Computed properties of InSb3STe2Se3 (Cm)

This crystal was modelled from BiSb3STe5 (Cm; itself made from Sb2Te3 by substitution) by replacing 60% of the Te by Se in an ordered pattern, then replacing Bi by In.

PBE+D3(BJ): plane-wave DFT, gave the structure
HSE03: hybrid DFT, at the PBE+D3(BJ) geometry
r2SCAN+D3(BJ): meta-GGA DFT, at the PBE+D3(BJ) geometry

Computing times, on virtual CPUs of a shared Intel Xeon (Granite Rapids) server
Method | k-points | One run
PBE+D3(BJ) | 9×9×4 | 4.1 min on 4 CPUs
r2SCAN+D3(BJ) | 9×9×4 | 4.4 min on 2 CPUs
HSE03 | 5×5×2 | 3.4 min on 8 CPUs
One run is the wall time to compute the 10-atom cell from scratch, at fixed geometry with those k-points, plus any analysis of its bands, orbitals and charges, which differs between methods.

A machine-learned potential finds that this structure, once disturbed, distorts and gains at least 59 meV per atom. The HSE03 k-mesh misses a band edge, which was reached by a step of 0.16 eV along the PBE+D3(BJ) bands. Spin-orbit coupling is left out of the properties listed below, though the crystal holds Te. The formation energy's elemental references include the S8 molecule.

data_InSb3STe2Se3
_symmetry_space_group_name_H-M 'Cm'
_symmetry_Int_Tables_number 8
_cell_length_a 14.575
_cell_length_b 3.986
_cell_length_c 9.8
_cell_angle_alpha 90
_cell_angle_beta 98.73
_cell_angle_gamma 90
loop_
_atom_site_label
_atom_site_fract_x
_atom_site_fract_y
_atom_site_fract_z
S1 0.8429 0 0.3281
Sb1 0.0141 0 0.7772
Sb2 0.9861 0 0.2151
Sb3 0.2387 0 0.1878
Se1 0.1701 0 0.6546
Te1 0.5895 0 0.3837
Se2 0.4284 0 0.6261
Te2 0.3655 0 0.9804
Se3 0.6256 0 0.016
In1 0.7392 0 0.831

In has 3 Se at 2.63 to 2.73 and 2 Te at 2.95 Å.

Band gap (eV): PBE+D3(BJ) gives 0.03, HSE03 gives 0.32, r2SCAN+D3(BJ) gives 0.22
Formation energy (eV/atom): PBE+D3(BJ) gives −0.206
Volume per atom (Å³): PBE+D3(BJ) gives 28.14